Relaxed structures from a DFT study of interstitial Ta in GeSi (F-43m)

They can include metastable forms and reference structures, such as a clean host or a free molecule. Learned potentials proposed many of the starting structures, and made any amorphous part.

A periodic cell (Ge27Si27Ta, charge +3, net moment 2 μB), relaxed in HSE06:
55
Lattice="-8.3202 0 8.3202 0 8.3202 8.3202 -8.3202 8.3202 0" pbc="T T T"
Ge -0.071 0.106 0.075
Ge -2.729 2.735 0.052
Ge -5.564 5.553 0.097
Ge -2.703 0.107 2.705
Ge -0.046 2.74 2.728
Ge -5.543 2.778 2.79
Ge -2.784 5.536 2.786
Ge -8.311 5.551 2.788
Ge -5.552 8.3 2.79
Si -4.166 4.165 4.168
Si -6.925 6.924 4.173
Si -9.688 9.72 4.212
Ge -5.55 0.049 5.547
Ge -2.788 2.777 5.544
Ge -11.002 5.551 5.537
Ge -8.309 8.3 5.546
Ge -8.309 2.778 5.556
Ge -5.548 5.534 5.551
Ge -0.097 5.551 5.564
Ge -2.787 8.3 5.555
Ge -5.548 10.989 5.55
Si -6.93 4.165 6.931
Si -4.169 6.923 6.928
Si -9.691 6.961 6.963
Si -12.46 9.71 6.957
Si -6.961 9.69 6.963
Si -9.728 12.454 6.965
Ge -5.553 2.778 8.309
Ge -8.313 5.536 8.312
Ge -2.783 5.551 8.315
Ge -11.086 8.322 8.333
Ge -5.544 8.299 8.309
Ge -8.327 11.085 8.328
Si -9.709 4.201 9.709
Si -12.455 6.96 9.728
Si -6.964 6.961 9.691
Si -15.204 9.719 9.729
Si -9.71 9.717 9.708
Si -4.211 9.719 9.692
Si -12.453 12.455 9.691
Si -6.964 12.455 9.729
Si -9.707 15.216 9.711
Ge -5.532 5.555 11.002
Ge -8.334 8.323 11.085
Ge -11.09 11.085 11.091
Si -12.362 15.267 12.372
Si -9.727 6.961 12.454
Si -12.455 9.689 12.458
Si -6.96 9.711 12.459
Si -15.29 12.407 12.452
Si -9.69 12.455 12.455
Ta -13.869 13.911 13.869
Si -9.726 9.719 15.209
Si -12.445 12.408 15.291
Si -15.371 15.266 15.372

A periodic cell (Ge27Si27Ta, charge +1, net moment 2 μB), relaxed in HSE06:
55
Lattice="-8.3202 0 8.3202 0 8.3202 8.3202 -8.3202 8.3202 0" pbc="T T T"
Ge -0.067 0.069 0.05
Ge -2.759 2.764 0.023
Ge -5.572 5.55 0.081
Ge -2.732 0.068 2.715
Ge -0.047 2.747 2.73
Ge -5.558 2.781 2.785
Ge -8.317 5.537 2.78
Ge -2.781 5.553 2.787
Ge -5.546 8.306 2.78
Si -4.164 4.167 4.166
Si -6.934 6.93 4.164
Si -9.703 9.718 4.195
Ge -8.313 2.781 5.542
Ge -11.009 5.545 5.53
Ge -5.549 5.542 5.549
Ge -2.779 8.303 5.547
Ge -5.554 10.974 5.545
Ge -5.546 0.045 5.555
Ge -2.78 2.782 5.556
Ge -0.045 5.545 5.565
Ge -8.318 8.306 5.55
Si -6.931 4.166 6.935
Si -4.164 6.928 6.934
Si -9.706 6.953 6.946
Si -12.467 9.713 6.948
Si -6.955 9.687 6.952
Si -9.705 12.47 6.953
Ge -5.54 2.781 8.316
Ge -2.781 5.535 8.316
Ge -8.312 5.554 8.316
Ge -11.093 8.32 8.326
Ge -5.552 8.303 8.318
Ge -8.324 11.079 8.326
Si -9.717 4.201 9.701
Si -6.94 6.946 9.716
Si -12.472 6.951 9.712
Si -15.222 9.718 9.714
Si -9.707 9.708 9.711
Si -4.201 9.729 9.693
Si -12.463 12.469 9.713
Si -6.956 12.468 9.713
Si -9.712 15.223 9.71
Ge -5.531 5.544 11.051
Ge -8.321 8.32 11.097
Ge -11.091 11.078 11.095
Si -12.378 15.306 12.43
Si -9.702 6.947 12.478
Si -12.466 9.688 12.465
Si -6.945 9.71 12.475
Si -15.279 12.375 12.462
Si -9.703 12.466 12.461
Ta -13.866 13.855 13.871
Si -9.727 9.731 15.219
Si -12.471 12.425 15.259
Si -15.317 15.311 15.354

A periodic cell (Ge27Si27Ta, charge +2, net moment 3 μB), relaxed in HSE06:
55
Lattice="-8.3202 0 8.3202 0 8.3202 8.3202 -8.3202 8.3202 0" pbc="T T T"
Ge -2.709 2.704 0.046
Ge -0.05 0.044 0.05
Ge -5.538 5.531 0.064
Ge -2.707 0.044 2.707
Ge -0.046 2.704 2.711
Ge -5.54 2.771 2.774
Ge -8.301 5.528 2.778
Ge -2.773 5.534 2.776
Ge -5.536 8.294 2.777
Si -4.156 4.156 4.158
Si -6.917 6.917 4.158
Si -9.696 9.696 4.195
Ge -5.536 0.073 5.54
Ge -8.304 2.771 5.536
Ge -2.772 2.771 5.541
Ge -11.015 5.529 5.54
Ge -5.537 5.53 5.54
Ge -0.06 5.528 5.54
Ge -8.3 8.291 5.54
Ge -2.773 8.293 5.536
Ge -5.538 11.006 5.539
Si -6.919 4.154 6.92
Si -9.692 6.947 6.945
Si -4.155 6.918 6.918
Si -12.447 9.712 6.949
Si -6.942 9.686 6.943
Si -9.704 12.454 6.946
Ge -5.535 2.771 8.305
Ge -8.3 5.534 8.3
Ge -2.775 5.529 8.301
Ge -11.078 8.315 8.32
Ge -5.538 8.292 8.301
Ge -8.311 11.075 8.314
Si -9.697 4.191 9.698
Si -12.451 6.946 9.708
Si -6.946 6.947 9.691
Si -15.203 9.697 9.7
Si -9.698 9.71 9.697
Si -4.193 9.697 9.697
Si -12.449 12.453 9.692
Si -6.945 12.455 9.707
Si -9.698 15.197 9.7
Ge -5.535 5.529 11.013
Ge -8.319 8.317 11.078
Ge -11.082 11.074 11.084
Si -6.947 9.711 12.45
Si -15.305 12.393 12.409
Si -12.401 15.31 12.407
Si -9.703 6.946 12.451
Si -12.454 9.688 12.455
Si -9.693 12.454 12.452
Ta -13.857 13.855 13.859
Si -9.699 9.696 15.203
Si -12.41 12.394 15.309
Si -15.311 15.311 15.314

A periodic cell (Ge27Si27Ta, charge +2, net moment 1 μB), relaxed in DD-RSH-CAM:
55
Lattice="-8.3202 0 8.3202 0 8.3202 8.3202 -8.3202 8.3202 0" pbc="T T T"
Ge -5.573 5.541 0.091
Ge -2.704 0.115 2.695
Ge -5.542 2.765 2.781
Ge -2.772 5.534 2.776
Ge -5.54 8.289 2.775
Si -4.154 4.153 4.155
Si -6.92 6.913 4.156
Si -9.67 9.725 4.194
Ge -8.296 2.765 5.537
Ge -2.777 2.765 5.54
Ge -10.98 5.538 5.509
Ge -5.538 5.525 5.538
Ge -8.302 8.29 5.534
Ge -2.772 8.289 5.543
Ge -5.538 10.944 5.54
Ge -0.066 5.547 5.568
Si -6.92 4.153 6.922
Si -9.685 6.943 6.94
Si -4.155 6.912 6.921
Si -12.464 9.683 6.928
Si -6.95 9.669 6.95
Si -9.71 12.449 6.952
Ge -11.068 2.768 8.334
Ge -5.533 2.765 8.296
Ge -8.3 5.534 8.303
Ge -11.084 8.302 8.313
Ge -5.535 8.287 8.304
Ge -8.318 11.064 8.317
Ge -11.085 13.86 8.312
Ge -8.38 0.115 8.373
Si -9.703 4.193 9.693
Si -12.457 6.94 9.709
Si -6.939 6.94 9.693
Si -15.197 9.723 9.724
Si -9.701 9.692 9.696
Si -4.199 9.728 9.668
Si -12.444 12.449 9.69
Si -6.957 12.444 9.714
Si -9.698 15.232 9.699
Ge -8.342 2.763 11.047
Ge -5.504 5.55 11.014
Ge -8.317 8.306 11.08
Ge -11.079 11.064 11.081
Ge -8.31 13.86 11.085
Si -12.447 9.67 12.449
Si -9.679 12.444 12.44
Si -12.314 15.242 12.362
Si -9.705 6.942 12.459
Si -6.936 9.686 12.463
Si -15.245 12.381 12.481
Ta -13.855 13.889 13.861
Ge -13.864 16.624 13.853
Si -9.73 9.731 15.201
Si -12.476 12.416 15.232
Si -15.364 15.242 15.393

A periodic cell (Ge27Si27Ta, charge +1), relaxed in DD-RSH-CAM:
55
Lattice="-8.3202 0 8.3202 0 8.3202 8.3202 -8.3202 8.3202 0" pbc="T T T"
Ge -5.612 5.548 0.086
Ge -2.722 0.155 2.73
Ge -5.569 2.776 2.796
Ge -2.786 5.551 2.786
Ge -5.546 8.305 2.784
Si -4.168 4.162 4.167
Si -6.934 6.927 4.162
Si -9.671 9.762 4.215
Ge -8.304 2.778 5.532
Ge -11.002 5.541 5.498
Ge -8.312 8.307 5.549
Ge -2.782 8.305 5.55
Ge -5.546 10.971 5.549
Ge -2.794 2.779 5.569
Ge -5.548 5.542 5.551
Ge -0.089 5.543 5.612
Si -6.93 4.162 6.932
Si -9.703 6.943 6.934
Si -4.159 6.925 6.939
Si -12.486 9.675 6.929
Si -6.952 9.689 6.954
Si -9.718 12.454 6.979
Ge -11.095 2.795 8.333
Ge -5.528 2.776 8.304
Ge -8.312 5.551 8.312
Ge -11.102 8.295 8.316
Ge -5.551 8.303 8.315
Ge -8.332 11.056 8.334
Ge -11.082 13.871 8.335
Ge -8.379 0.158 8.38
Si -9.713 4.202 9.705
Si -12.486 6.937 9.711
Si -6.934 6.936 9.706
Si -9.707 9.67 9.709
Si -15.204 9.759 9.745
Si -4.213 9.753 9.679
Si -12.436 12.45 9.698
Si -6.977 12.455 9.719
Si -9.709 15.281 9.714
Ge -5.478 5.545 11.005
Ge -8.333 2.803 11.082
Ge -8.314 8.294 11.104
Ge -11.08 11.055 11.086
Ge -8.33 13.872 11.086
Si -12.306 15.22 12.316
Si -9.696 12.456 12.441
Si -9.711 6.939 12.485
Si -12.461 9.688 12.464
Si -6.932 9.676 12.491
Si -15.244 12.436 12.491
Ta -13.87 13.911 13.868
Ge -13.874 16.583 13.875
Si -9.746 9.76 15.207
Si -12.489 12.444 15.234
Si -15.434 15.227 15.429

A periodic cell (Ge27Si27Ta, net moment 1 μB), relaxed in DD-RSH-CAM:
55
Lattice="-8.3202 0 8.3202 0 8.3202 8.3202 -8.3202 8.3202 0" pbc="T T T"
Ge -2.77 2.776 0.01
Ge -5.593 5.536 0.069
Ge -2.729 0.096 2.73
Ge -2.781 5.557 2.781
Ge -5.542 8.309 2.78
Si -4.165 4.165 4.165
Si -6.937 6.932 4.16
Si -9.689 9.742 4.201
Ge -8.312 2.781 5.531
Ge -11.032 5.535 5.513
Ge -2.779 8.307 5.543
Ge -5.548 5.547 5.55
Ge -0.068 5.528 5.596
Ge -13.861 8.326 5.552
Ge -8.318 8.31 5.554
Ge -5.548 10.984 5.55
Ge -11.105 11.101 5.569
Si -6.932 4.166 6.935
Si -9.715 6.94 6.928
Si -4.158 6.932 6.941
Si -12.478 9.695 6.937
Si -6.949 9.696 6.949
Si -9.709 12.467 6.97
Ge -8.317 5.558 8.316
Ge -11.1 8.304 8.319
Ge -5.557 8.307 8.32
Ge -13.847 11.101 8.313
Ge -8.329 11.064 8.332
Ge -11.088 13.859 8.33
Ge -8.365 0.097 8.362
Si -9.712 4.192 9.705
Si -12.489 6.938 9.704
Si -6.928 6.932 9.718
Si -15.216 9.74 9.727
Si -9.707 9.684 9.713
Si -4.202 9.738 9.69
Si -12.447 12.468 9.709
Si -6.968 12.47 9.711
Si -9.706 15.257 9.707
Ge -13.815 13.854 11.035
Ge -8.335 2.778 11.08
Ge -8.314 8.301 11.105
Ge -11.085 11.066 11.091
Ge -5.568 11.099 11.106
Ge -8.327 13.861 11.091
Si -12.374 15.287 12.385
Si -9.701 6.934 12.49
Si -12.468 9.695 12.47
Si -6.935 9.694 12.486
Si -15.266 12.425 12.477
Si -9.709 12.473 12.454
Ta -13.87 13.858 13.87
Si -9.729 9.741 15.216
Si -12.479 12.434 15.26
Si -15.36 15.28 15.357

A periodic cell (Ge27Si27Ta, charge -1), relaxed in DD-RSH-CAM:
55
Lattice="-8.3202 0 8.3202 0 8.3202 8.3202 -8.3202 8.3202 0" pbc="T T T"
Ge -0.038 0.049 0.029
Ge -2.773 2.768 0.006
Ge -5.579 5.523 0.058
Ge -2.744 0.038 2.734
Ge -0.02 2.763 2.768
Ge -5.542 8.314 2.775
Si -4.159 4.167 4.16
Si -6.936 6.936 4.161
Si -9.713 9.722 4.191
Ge -11.047 5.521 5.531
Ge -2.776 8.313 5.537
Ge -5.546 11.01 5.548
Ge -5.533 0.068 5.558
Ge -5.547 5.545 5.551
Ge -8.323 8.313 5.557
Ge -11.101 11.1 5.572
Ge -8.364 13.831 5.583
Si -6.937 4.169 6.941
Si -9.723 6.94 6.926
Si -4.158 6.937 6.938
Si -6.943 9.703 6.938
Si -12.472 9.71 6.95
Si -9.7 12.474 6.955
Ge -8.322 5.567 8.324
Ge -11.097 8.311 8.324
Ge -5.558 8.313 8.32
Ge -13.847 11.103 8.323
Ge -8.325 11.068 8.328
Ge -11.094 13.847 8.317
Si -9.713 4.182 9.706
Si -12.494 6.939 9.697
Si -6.92 6.935 9.724
Si -15.231 9.73 9.714
Si -9.703 9.692 9.715
Si -4.192 9.727 9.703
Si -12.455 12.476 9.714
Si -6.959 12.476 9.706
Si -9.706 15.226 9.702
Ge -13.835 13.83 11.045
Ge -11.095 5.566 11.097
Ge -8.311 8.305 11.107
Ge -11.088 11.07 11.094
Ge -5.57 11.1 11.101
Ge -8.321 13.851 11.098
Si -12.426 15.324 12.437
Si -9.691 6.931 12.499
Si -12.477 9.703 12.473
Si -6.938 9.705 12.483
Si -15.268 12.424 12.452
Si -9.717 12.482 12.464
Ge -8.318 11.104 13.849
Ta -13.868 13.851 13.871
Si -9.717 9.731 15.223
Si -12.474 12.434 15.273
Si -15.307 15.32 15.311

A periodic cell (Ge27Si27Ta, charge +3, net moment 2 μB), relaxed in DD-RSH-CAM:
55
Lattice="-8.3202 0 8.3202 0 8.3202 8.3202 -8.3202 8.3202 0" pbc="T T T"
Ge -0.071 0.109 0.075
Ge -2.727 2.735 0.054
Ge -5.561 5.552 0.096
Ge -2.703 0.11 2.705
Ge -0.048 2.74 2.726
Ge -5.544 2.779 2.791
Ge -8.311 5.55 2.788
Ge -2.785 5.538 2.787
Ge -5.551 8.298 2.792
Si -4.165 4.164 4.167
Si -6.924 6.922 4.174
Si -9.687 9.72 4.215
Ge -5.55 0.05 5.547
Ge -2.789 2.777 5.545
Ge -11.003 5.55 5.539
Ge -8.307 8.298 5.546
Ge -8.308 2.778 5.555
Ge -5.547 5.532 5.551
Ge -0.095 5.55 5.561
Ge -2.788 8.297 5.554
Ge -5.548 10.987 5.55
Si -6.931 4.164 6.932
Si -4.17 6.921 6.928
Si -9.694 6.961 6.963
Si -12.462 9.707 6.956
Si -6.961 9.69 6.962
Si -9.727 12.455 6.963
Ge -5.552 2.779 8.308
Ge -8.312 5.538 8.311
Ge -2.783 5.55 8.314
Ge -11.085 8.324 8.334
Ge -5.545 8.297 8.308
Ge -8.326 11.086 8.327
Si -9.709 4.205 9.709
Si -12.455 6.961 9.726
Si -6.964 6.962 9.693
Si -15.201 9.719 9.73
Si -9.71 9.721 9.708
Si -4.214 9.718 9.691
Si -12.456 12.456 9.693
Si -6.962 12.456 9.727
Si -9.707 15.215 9.711
Ge -5.534 5.554 11.003
Ge -8.335 8.326 11.083
Ge -11.091 11.086 11.092
Si -12.363 15.269 12.373
Si -9.724 6.962 12.454
Si -12.454 9.69 12.458
Si -6.959 9.709 12.46
Si -15.29 12.404 12.452
Si -9.69 12.456 12.457
Ta -13.869 13.908 13.869
Si -9.728 9.719 15.206
Si -12.445 12.405 15.291
Si -15.369 15.267 15.37

A periodic cell (Ge27Si27Ta, charge +1, net moment 2 μB), relaxed in DD-RSH-CAM:
55
Lattice="-8.3202 0 8.3202 0 8.3202 8.3202 -8.3202 8.3202 0" pbc="T T T"
Ge -2.757 2.763 0.025
Ge -0.069 0.072 0.051
Ge -5.572 5.549 0.081
Ge -2.731 0.071 2.713
Ge -0.048 2.746 2.728
Ge -5.558 2.781 2.787
Ge -8.317 5.536 2.781
Ge -2.781 5.554 2.787
Ge -5.546 8.305 2.781
Si -4.164 4.167 4.166
Si -6.933 6.93 4.164
Si -9.703 9.719 4.197
Ge -8.312 2.781 5.542
Ge -11.011 5.544 5.531
Ge -5.55 5.542 5.549
Ge -2.779 8.302 5.547
Ge -5.553 10.975 5.546
Ge -5.547 0.045 5.555
Ge -2.781 2.782 5.557
Ge -0.045 5.545 5.565
Ge -8.317 8.305 5.551
Si -6.931 4.167 6.935
Si -4.165 6.928 6.933
Si -9.707 6.953 6.947
Si -12.468 9.712 6.947
Si -6.955 9.688 6.952
Si -9.704 12.47 6.953
Ge -5.539 2.781 8.316
Ge -2.782 5.534 8.316
Ge -8.312 5.555 8.316
Ge -11.092 8.321 8.326
Ge -5.553 8.302 8.318
Ge -8.324 11.078 8.326
Si -9.717 4.203 9.701
Si -6.941 6.947 9.716
Si -12.471 6.951 9.71
Si -15.22 9.718 9.715
Si -9.707 9.709 9.711
Si -4.204 9.729 9.693
Si -12.463 12.469 9.713
Si -6.956 12.467 9.713
Si -9.713 15.22 9.709
Ge -5.532 5.544 11.052
Ge -8.321 8.321 11.096
Ge -11.091 11.078 11.095
Si -12.377 15.307 12.429
Si -9.701 6.948 12.478
Si -12.465 9.688 12.465
Si -6.945 9.71 12.475
Si -15.28 12.374 12.46
Si -9.703 12.466 12.461
Ta -13.866 13.857 13.871
Si -9.728 9.731 15.216
Si -12.469 12.423 15.261
Si -15.318 15.313 15.354

A periodic cell (Ge27Si27Ta, charge +2, net moment 3 μB), relaxed in DD-RSH-CAM:
55
Lattice="-8.3202 0 8.3202 0 8.3202 8.3202 -8.3202 8.3202 0" pbc="T T T"
Ge -2.708 2.703 0.047
Ge -0.052 0.046 0.052
Ge -5.538 5.531 0.063
Ge -2.705 0.046 2.705
Ge -0.047 2.703 2.709
Ge -5.54 2.771 2.775
Ge -8.3 5.527 2.779
Ge -2.774 5.534 2.777
Ge -5.536 8.293 2.778
Si -4.156 4.156 4.157
Si -6.916 6.916 4.158
Si -9.695 9.696 4.197
Ge -5.536 0.074 5.54
Ge -8.303 2.772 5.536
Ge -2.772 2.771 5.541
Ge -11.016 5.529 5.54
Ge -5.537 5.529 5.54
Ge -0.059 5.528 5.54
Ge -8.299 8.29 5.54
Ge -2.774 8.291 5.535
Ge -5.538 11.005 5.539
Si -6.919 4.155 6.92
Si -9.693 6.947 6.945
Si -4.156 6.917 6.918
Si -12.447 9.711 6.949
Si -6.942 9.687 6.942
Si -9.703 12.454 6.946
Ge -5.535 2.771 8.304
Ge -8.3 5.535 8.3
Ge -2.776 5.528 8.3
Ge -11.077 8.316 8.321
Ge -5.539 8.29 8.3
Ge -8.311 11.075 8.313
Si -9.697 4.193 9.698
Si -12.451 6.947 9.707
Si -6.946 6.947 9.692
Si -15.2 9.697 9.701
Si -9.698 9.711 9.697
Si -4.195 9.697 9.696
Si -12.45 12.453 9.693
Si -6.944 12.456 9.706
Si -9.698 15.194 9.7
Ge -5.535 5.529 11.014
Ge -8.319 8.318 11.077
Ge -11.083 11.074 11.084
Si -6.947 9.711 12.45
Si -15.305 12.391 12.409
Si -12.4 15.311 12.407
Si -9.702 6.946 12.451
Si -12.454 9.688 12.455
Si -9.693 12.454 12.453
Ta -13.857 13.856 13.86
Si -9.7 9.696 15.2
Si -12.41 12.393 15.31
Si -15.311 15.312 15.315
